Relaxed structures: Co2PtCu5

In Co2PtCu5, one Co atom in 8 (next to 2 Co and 10 Cu) was replaced by Mn, Zn or Ru. All runs used one cell of 32 atoms, in which the atoms and the lattice relaxed.

Co2PtCu5 (Cmmm), spin-polarized, relaxed in r2SCAN:
{"group": "Cmmm", "cell": {"a": 5.135, "b": 7.227, "c": 5.199}, "sites": [["Co", "2a", 0, 0, 0], ["Co", "2b", 0, 0.5, 0], ["Cu", "2d", 0, 0, 0.5], ["Cu", "8m", 0.25, 0.25, 0.2411], ["Pt", "2c", 0, 0.5, 0.5]]}

Co2PtCu5 (Cmmm), spin-polarized, relaxed in HSE06:
{"group": "Cmmm", "cell": {"a": 5.226, "b": 7.522, "c": 5.156}, "sites": [["Co", "2a", 0, 0, 0], ["Co", "2b", 0, 0.5, 0], ["Cu", "2d", 0, 0, 0.5], ["Cu", "8m", 0.25, 0.25, 0.2486], ["Pt", "2c", 0, 0.5, 0.5]]}

Mn substituting for Co (next to 2 Co and 10 Cu) in Co2PtCu5 (Cmmm), 1 in 8, spin-polarized, relaxed in r2SCAN:
{"group": "Fmmm", "cell": {"a": 10.293, "b": 10.294, "c": 14.661}, "sites": [["Co", "4b", 0, 0, 0.5], ["Co", "8c", 0, 0.25, 0.25], ["Co", "8h", 0, 0.2477, 0.5], ["Co", "8i", 0, 0, 0.2489], ["Cu", "8f", 0.25, 0.25, 0.25], ["Cu", "8g", 0.2468, 0, 0.5], ["Cu", "32p", 0.1209, 0.1247, 0.3746], ["Cu", "32p", 0.1225, 0.1266, 0.126], ["Mn", "4a", 0, 0, 0], ["Pt", "8d", 0.25, 0, 0.25], ["Pt", "8e", 0.25, 0.25, 0]]}

Mn substituting for Co (next to 2 Co and 10 Cu) in Co2PtCu5 (Cmmm), 1 in 8, spin-polarized, relaxed in PBEsol:
{"group": "Fmmm", "cell": {"a": 10.143, "b": 10.356, "c": 14.334}, "sites": [["Co", "4b", 0, 0, 0.5], ["Co", "8d", 0.25, 0, 0.25], ["Co", "8g", 0.243, 0, 0.5], ["Co", "8i", 0, 0, 0.249], ["Cu", "8f", 0.25, 0.25, 0.25], ["Cu", "8h", 0, 0.2476, 0.5], ["Cu", "32p", 0.1244, 0.1198, 0.3744], ["Cu", "32p", 0.1265, 0.1206, 0.1256], ["Mn", "4a", 0, 0, 0], ["Pt", "8c", 0, 0.25, 0.25], ["Pt", "8e", 0.25, 0.25, 0]]}

Mn substituting for Co (next to 2 Co and 10 Cu) in Co2PtCu5 (Cmmm), 1 in 8, spin-polarized, relaxed in HSE06:
{"group": "Fmmm", "cell": {"a": 10.332, "b": 10.437, "c": 15.079}, "sites": [["Co", "4b", 0, 0, 0.5], ["Co", "8c", 0, 0.25, 0.25], ["Co", "8h", 0, 0.2468, 0.5], ["Co", "8i", 0, 0, 0.2487], ["Cu", "8f", 0.25, 0.25, 0.25], ["Cu", "8g", 0.2451, 0, 0.5], ["Cu", "32p", 0.1233, 0.1243, 0.3746], ["Cu", "32p", 0.1255, 0.1268, 0.1258], ["Mn", "4a", 0, 0, 0], ["Pt", "8d", 0.25, 0, 0.25], ["Pt", "8e", 0.25, 0.25, 0]]}

Zn substituting for Co (next to 2 Co and 10 Cu) in Co2PtCu5 (Cmmm), 1 in 8, spin-polarized, relaxed in PBEsol:
{"group": "Fmmm", "cell": {"a": 10.148, "b": 10.334, "c": 14.35}, "sites": [["Co", "4b", 0, 0, 0.5], ["Co", "8d", 0.25, 0, 0.25], ["Co", "8g", 0.2401, 0, 0.5], ["Co", "8i", 0, 0, 0.2494], ["Cu", "8f", 0.25, 0.25, 0.25], ["Cu", "8h", 0, 0.2475, 0.5], ["Cu", "32p", 0.1245, 0.1202, 0.3742], ["Cu", "32p", 0.1266, 0.1204, 0.1253], ["Pt", "8c", 0, 0.25, 0.25], ["Pt", "8e", 0.25, 0.25, 0], ["Zn", "4a", 0, 0, 0]]}

Zn substituting for Co (next to 2 Co and 10 Cu) in Co2PtCu5 (Cmmm), 1 in 8, spin-polarized, relaxed in HSE06:
{"group": "Fmmm", "cell": {"a": 10.317, "b": 10.429, "c": 15.052}, "sites": [["Co", "4b", 0, 0, 0.5], ["Co", "8c", 0, 0.25, 0.25], ["Co", "8h", 0, 0.2481, 0.5], ["Co", "8i", 0, 0, 0.2499], ["Cu", "8f", 0.25, 0.25, 0.25], ["Cu", "8g", 0.2479, 0, 0.5], ["Cu", "32p", 0.1239, 0.1247, 0.3749], ["Cu", "32p", 0.1243, 0.1257, 0.1252], ["Pt", "8d", 0.25, 0, 0.25], ["Pt", "8e", 0.25, 0.25, 0], ["Zn", "4a", 0, 0, 0]]}

Ru substituting for Co (next to 2 Co and 10 Cu) in Co2PtCu5 (Cmmm), 1 in 8, spin-polarized, relaxed in r2SCAN:
{"group": "Fmmm", "cell": {"a": 10.264, "b": 10.302, "c": 14.673}, "sites": [["Co", "4b", 0, 0, 0.5], ["Co", "8d", 0.25, 0, 0.25], ["Co", "8g", 0.2495, 0, 0], ["Co", "8i", 0, 0, 0.249], ["Cu", "8f", 0.25, 0.25, 0.25], ["Cu", "8h", 0, 0.2472, 0.5], ["Cu", "32p", 0.1244, 0.1208, 0.3751], ["Cu", "32p", 0.1266, 0.1226, 0.1264], ["Pt", "8c", 0, 0.25, 0.25], ["Pt", "8e", 0.25, 0.25, 0], ["Ru", "4a", 0, 0, 0]]}

Ru substituting for Co (next to 2 Co and 10 Cu) in Co2PtCu5 (Cmmm), 1 in 8, spin-polarized, relaxed in PBEsol:
{"group": "Fmmm", "cell": {"a": 10.127, "b": 10.354, "c": 14.395}, "sites": [["Co", "4b", 0, 0, 0.5], ["Co", "8d", 0.25, 0, 0.25], ["Co", "8g", 0.2478, 0, 0.5], ["Co", "8i", 0, 0, 0.2497], ["Cu", "8f", 0.25, 0.25, 0.25], ["Cu", "8h", 0, 0.2473, 0.5], ["Cu", "32p", 0.1245, 0.1195, 0.3748], ["Cu", "32p", 0.1269, 0.1212, 0.1266], ["Pt", "8c", 0, 0.25, 0.25], ["Pt", "8e", 0.25, 0.25, 0], ["Ru", "4a", 0, 0, 0]]}
